Relaxed structures: Hf4TiCN4

In Hf4TiCN4, every Ti atom was replaced by V, Cr or Zr. Each began in the structure of Hf4TiCN4, and the atoms and the lattice relaxed within its symmetry.

Hf4VCN4 (R3m), relaxed in PBEsol (VASP):
{"group": "R3m", "cell": {"a": 3.16, "c": 38.003}, "sites": [["C", "3a", 0, 0, 0.9024], ["Hf", "3a", 0, 0, 0.2011], ["Hf", "3a", 0, 0, 0.3956], ["Hf", "3a", 0, 0, 0.6041], ["Hf", "3a", 0, 0, 0.7985], ["N", "3a", 0, 0, 0.0971], ["N", "3a", 0, 0, 0.3045], ["N", "3a", 0, 0, 0.4989], ["N", "3a", 0, 0, 0.697], ["V", "3a", 0, 0, 0.0009]]}

Hf4ZrCN4 (R3m), relaxed in PBEsol (VASP):
{"group": "R3m", "cell": {"a": 3.201, "c": 39.237}, "sites": [["C", "3a", 0, 0, 0.1004], ["Hf", "3a", 0, 0, 0.2003], ["Hf", "3a", 0, 0, 0.4004], ["Hf", "3a", 0, 0, 0.5997], ["Hf", "3a", 0, 0, 0.8], ["N", "3a", 0, 0, 0.2984], ["N", "3a", 0, 0, 0.5013], ["N", "3a", 0, 0, 0.7001], ["N", "3a", 0, 0, 0.8998], ["Zr", "3a", 0, 0, 0.9994]]}

Hf4CrCN4 (R3m), held on the lattice of Hf4TiCN4, spin-polarized, relaxed in PBEsol (VASP):
{"group": "R3m", "cell": {"a": 3.165, "c": 38.476}, "sites": [["C", "3a", 0, 0, 0.0971], ["Cr", "3a", 0, 0, 0.9997], ["Hf", "3a", 0, 0, 0.2017], ["Hf", "3a", 0, 0, 0.3957], ["Hf", "3a", 0, 0, 0.6045], ["Hf", "3a", 0, 0, 0.7986], ["N", "3a", 0, 0, 0.3037], ["N", "3a", 0, 0, 0.501], ["N", "3a", 0, 0, 0.6945], ["N", "3a", 0, 0, 0.9034]]}
